Crystal record: Fe3AlB6O15 (R3)

The starting structure is that of Al4B6O15 (R3), with the Al on one of its sites replaced by Fe.

Method
VASP relaxed the atoms and the lattice in PBE+U, with PBE PAW potentials (B, O, Al, Fe_pv), a 520 eV cutoff, Gaussian smearing of 0.05 eV, U = 5.3 eV on Fe d and 4×4×4 k-points along the computed cell's own vectors. r2SCAN was run once at that geometry, with no U, from the same starting spins. The spins are collinear and spin–orbit coupling is left out, so no moment has an orbital part. An atom's moment is the part within a sphere round it, so the atoms' moments needn't add up to the cell's. In a test, such moments on V to Ni lay typically 0.2 to 0.4 μB from measured ordered moments. In a test, a search of spin orders like the one below ended with antiparallel spins for three in four known antiferromagnets, and with parallel ones for seven in eight ferromagnets.

Computing times, on virtual CPUs of a shared Intel Xeon server
Method | k-points | Work | Runs | Total CPU time
PBE+U (VASP) | 4×4×4 | 1 cell of 25 atoms, relaxed | 5 | 2.8 h
r2SCAN (VASP) | 4×4×4 | 1 cell of 25 atoms, fixed geometry | 1 | 1.7 h
A total includes any relaxation, mostly from another method's geometry, and further runs for band edges, spin states, other properties or references, whose cells and meshes can differ.

The PBE+U formation energy is against the pure elements, each relaxed by the same method but with no U on Fe. It includes the fitted corrections of Wang et al. (2021) that the Materials Project uses: −0.687 eV for each O and −2.256 eV for each Fe. In a test on known compounds, such values lay typically 0.05 eV per atom from measured enthalpies, and over 0.18 in one case of ten. It doesn't show whether the crystal is stable against other compounds.

Structure
The crystal is trigonal (R3). Its 25-atom cell in extended XYZ format, in Å:
25
Lattice="6.0472 3.4913 2.2086 -6.0472 3.4913 2.2086 0 -6.9827 2.2086" pbc="T T T"
B -0.541 1.883 4.533
B -1.36 -1.41 4.533
B 1.901 -0.473 4.533
B 0.448 2.023 2.254
B -1.976 -0.623 2.254
B 1.528 -1.4 2.254
O -2.642 -1.364 5.062
O 1.711 -0.342 3.156
O -1.152 -1.311 3.156
O -0.559 1.653 3.156
O 0.14 2.97 5.062
O -0.287 -1.525 5.415
O -1.177 1.011 5.415
O 1.082 -1.185 0.967
O -1.567 -0.344 0.967
O 0.485 1.529 0.967
O 1.4 2.946 2.603
O 1.851 -2.685 2.603
O -3.251 -0.261 2.603
O 1.465 0.514 5.415
O 2.502 -1.606 5.062
Al 0 0 0.008
Fe -4.318 -1.117 4.016
Fe 3.126 -3.181 4.016
Fe 1.192 4.298 4.016

Spin moments in μB, in the same order of atoms:
PBE+U: 0.01 0.00 0.01 0.00 0.00 0.01 0.15 0.00 0.00 0.01 −0.02 −0.06 0.06 −0.06 0.07 0.06 −0.02 0.16 0.03 0.07 0.03 0.00 4.34 4.34 −4.33
r2SCAN: 0.01 0.00 0.01 0.00 0.00 0.01 0.19 0.00 0.00 0.01 −0.02 −0.08 0.09 −0.07 0.09 0.08 −0.02 0.20 0.04 0.10 0.04 0.00 4.18 4.18 −4.17

Results
Net spin moment of the 25-atom cell: PBE+U gives 5.00 μB, r2SCAN gives 5.00 μB
Formation energy: PBE+U gives −2.541 eV/atom
Volume: PBE+U gives 11.19 Å³ per atom

In PBE+U the state given has antiparallel spins that don't cancel, and a gap at the computed k-points. Its spins started with sizes of 5 μB on Fe. The crystal was first relaxed from a start with parallel spins, and one other pattern of signs was then tried at that geometry. That lay 6 meV per atom of Fe below the first state, so it was relaxed in its turn and is the one given. The first had parallel spins, with a net moment of 15.00 μB for this cell. So small a difference leaves the true order open. The relaxation kept the symmetry of the atoms and their starting spins. Any distortions of under 0.02 Å were then averaged out.